Trigonal Ag2NaTa3O9 from first principles

This crystal was built from K2NaTa3O9 (P-3m1; itself made from KTaO3 by substitution) by replacing K by Ag.

How was it computed?
We optimised the atoms and lattice with plane-wave r2SCAN in our DFT code, keeping the symmetry. We then ran the hybrid HSE06 (our DFT code) on the result. For comparison we relaxed it with PBEsol (our DFT code).

Computing times, on virtual CPUs of a shared AMD EPYC server
Method | k-points | One run
r2SCAN (our DFT code) | 5×5×4 | 46 s on 1 CPU
PBEsol (our DFT code) | 5×5×4 | 24 s on 1 CPU
r2SCAN+D3(BJ)-ATM (our DFT code) | 5×5×4 | 15 s on 1 CPU
r2SCAN-L (VASP) | 5×5×4 | not given
DD-r2SCANH (VASP) | 3×3×2 | not given
HSE06 (our DFT code) | 3×3×2 | 28 s on 1 CPU
One run is the wall time to compute the 15-atom cell from scratch, at fixed geometry with those k-points, plus any analysis of its bands, orbitals and charges, which differs between methods. One run of DD-r2SCANH (VASP) leaves out the run for its permittivity.

A machine-learned potential finds that this structure, once disturbed, distorts and gains at least 12 meV per atom.

What does the calculation predict?
Property | r2SCAN | HSE06 | PBEsol
Band gap (eV) | 2.61 | 3.60 | 2.13
Formation energy (eV/atom) | −2.434 | n/a | −2.220
Volume per atom (Å³) | 12.36 | n/a | 12.32
Harmonic-mean hole mass (m_e) | 1.75 | n/a | 1.76
Mean electronic permittivity | 5.39 | n/a | 6.14

In r2SCAN the gap is indirect; the valence edge is mainly O p and Ag d; the conduction edge is mainly Ta d.

What is known of its stability?
At 0 K, r2SCAN finds it unstable, with imaginary vibration at the zone centre (down to 54i cm⁻¹).

Where are the atoms?
The crystal is trigonal (P-3m1). Its primitive cell in extended XYZ format, in Å:
15
Lattice="5.5908 0 0 -2.7954 4.8418 0 0 0 6.8468" pbc="T T T"
O 2.795 0 3.423
O 1.406 4.04 5.691
O 1.398 2.421 3.423
O 2.795 3.238 1.155
O -1.398 2.421 3.423
O 4.202 0.802 1.155
O 0 1.604 5.691
O 1.389 0.802 1.155
O -1.406 4.04 5.691
Na 0 0 3.423
Ag 0 3.228 1.133
Ag 2.795 1.614 5.714
Ta 0 3.228 4.563
Ta 2.795 1.614 2.284
Ta 0 0 0

Ta has 6 O at 1.98 Å.